Relaxed structures: Hf2Zr3O10

Hydrostatic pressure was applied to Hf2Zr3O10. The atoms and the lattice relaxed at each pressure.

Hf2Zr3O10 (R-3m), at 2 GPa, relaxed in PBE (VASP):
{"group": "R-3m", "cell": {"a": 3.596, "c": 44.048}, "sites": [["Hf", "6c", 0, 0, 0.3999], ["O", "6c", 0, 0, 0.0502], ["O", "6c", 0, 0, 0.1499], ["O", "6c", 0, 0, 0.2505], ["O", "6c", 0, 0, 0.3503], ["O", "6c", 0, 0, 0.4494], ["Zr", "3a", 0, 0, 0], ["Zr", "6c", 0, 0, 0.2003]]}

Hf2Zr3O10 (R-3m), at 4 GPa, relaxed in PBE (VASP):
{"group": "R-3m", "cell": {"a": 3.587, "c": 43.933}, "sites": [["Hf", "6c", 0, 0, 0.3999], ["O", "6c", 0, 0, 0.0502], ["O", "6c", 0, 0, 0.1499], ["O", "6c", 0, 0, 0.2505], ["O", "6c", 0, 0, 0.3503], ["O", "6c", 0, 0, 0.4494], ["Zr", "3a", 0, 0, 0], ["Zr", "6c", 0, 0, 0.2003]]}

Hf2Zr3O10 (R-3m), at 6 GPa, relaxed in PBE (VASP):
{"group": "R-3m", "cell": {"a": 3.578, "c": 43.822}, "sites": [["Hf", "6c", 0, 0, 0.3999], ["O", "6c", 0, 0, 0.0502], ["O", "6c", 0, 0, 0.1499], ["O", "6c", 0, 0, 0.2505], ["O", "6c", 0, 0, 0.3503], ["O", "6c", 0, 0, 0.4494], ["Zr", "3a", 0, 0, 0], ["Zr", "6c", 0, 0, 0.2003]]}

Hf2Zr3O10 (R-3m), at 8 GPa, relaxed in PBE (VASP):
{"group": "R-3m", "cell": {"a": 3.569, "c": 43.714}, "sites": [["Hf", "6c", 0, 0, 0.3999], ["O", "6c", 0, 0, 0.0502], ["O", "6c", 0, 0, 0.1499], ["O", "6c", 0, 0, 0.2505], ["O", "6c", 0, 0, 0.3503], ["O", "6c", 0, 0, 0.4494], ["Zr", "3a", 0, 0, 0], ["Zr", "6c", 0, 0, 0.2003]]}
